Relaxed structures: HfTaS2Se2

Sheets with different numbers of (100) layers were taken from layered HfTaS2Se2, stacked as in the bulk. Indices refer to the conventional cell of the ordered crystal (P2/m). Each sheet stands free in vacuum, and its atoms and in-plane lattice relaxed.

HfTaS2Se2 (P2/m), relaxed in PBE+D3(BJ) (GPAW):
{"group": "P2/m", "cell": {"a": 5.949, "b": 3.505, "c": 6.085, "beta": 91.19}, "sites": [["Hf", "1f", 0, 0.5, 0.5], ["S", "2m", 0.2497, 0, 0.6794], ["Se", "2n", 0.2796, 0.5, 0.1662], ["Ta", "1a", 0, 0, 0]]}

A sheet of HfTaS2Se2 (P2/m), 1 layer, relaxed in PBE+D3(BJ) (GPAW):
6
Lattice="6.1152 0 0 0 3.5174 0 0 0 16.3262" pbc="T T F"
Se 5.137 1.759 6.495
S 1.988 0 6.687
Ta 0 0 8.163
Hf 3.058 1.759 8.163
S 4.127 0 9.64
Se 0.978 1.759 9.831

A sheet of HfTaS2Se2 (P2/m), 2 layers, relaxed in PBE+D3(BJ) (GPAW):
12
Lattice="6.1011 0 0 0 3.5104 0 0 0 22.2738" pbc="T T F"
Se 5.126 1.755 6.478
S 1.981 0 6.666
Hf 3.05 1.755 8.141
Ta 6.097 0 8.156
S 4.113 0 9.628
Se 0.982 1.755 9.811
Se 4.995 1.755 12.463
S 1.864 0 12.645
Ta 5.982 0 14.118
Hf 2.928 1.755 14.133
S 3.996 0 15.607
Se 0.851 1.755 15.796
